Relaxed structures: TaVF

Films of TaVF with (010) faces were cut to different thicknesses. Each has the bulk's composition, and bare surfaces. Indices refer to the conventional cell of the ordered crystal (Cm). The in-plane lattice was held at the bulk's, and all atoms relaxed.

The (010) surface of TaVF (Cm), 4.6 Å film, relaxed in LDA (GPAW):
9
Lattice="5.8225 0.0023 0 -0.4715 4.3484 0 0 0 16.0462" pbc="T T F"
F 5.52 2.284 5.844
Ta 3.726 1.487 6.523
V 1.49 2.848 6.652
V 1.707 1.048 8.023
Ta 3.576 3.647 8.023
F 0.001 3.821 8.023
V 1.49 2.848 9.394
Ta 3.726 1.487 9.524
F 5.52 2.284 10.202

The (010) surface of TaVF (Cm), 6.1 Å film, relaxed in LDA (GPAW):
12
Lattice="5.8225 0.0023 0 -0.4715 4.3484 0 0 0 17.5693" pbc="T T F"
F 5.486 2.202 5.789
Ta 3.679 1.459 6.477
V 1.454 2.788 6.636
F -0.045 3.926 7.886
Ta 3.582 3.658 8.045
V 1.661 1.193 8.068
Ta 3.818 1.483 9.524
V 1.426 3.367 9.501
F 0.19 1.752 9.684
V 1.689 0.614 10.933
Ta 3.444 3.633 11.093
F 5.722 0.028 11.78

The (010) surface of TaVF (Cm), 7.6 Å film, relaxed in LDA (GPAW):
15
Lattice="5.8225 0.0023 0 -0.4715 4.3484 0 0 0 19.0925" pbc="T T F"
F 5.443 2.281 5.795
Ta 3.645 1.487 6.468
V 1.363 2.814 6.712
Ta 3.546 3.648 7.988
F -0.032 3.875 7.978
V 1.659 1.156 8.056
Ta 3.82 1.496 9.546
F 0.219 1.665 9.546
V 1.465 3.295 9.546
V 1.659 1.156 11.037
Ta 3.546 3.648 11.105
F -0.032 3.875 11.114
V 1.363 2.814 12.381
Ta 3.645 1.487 12.625
F 5.443 2.281 13.298
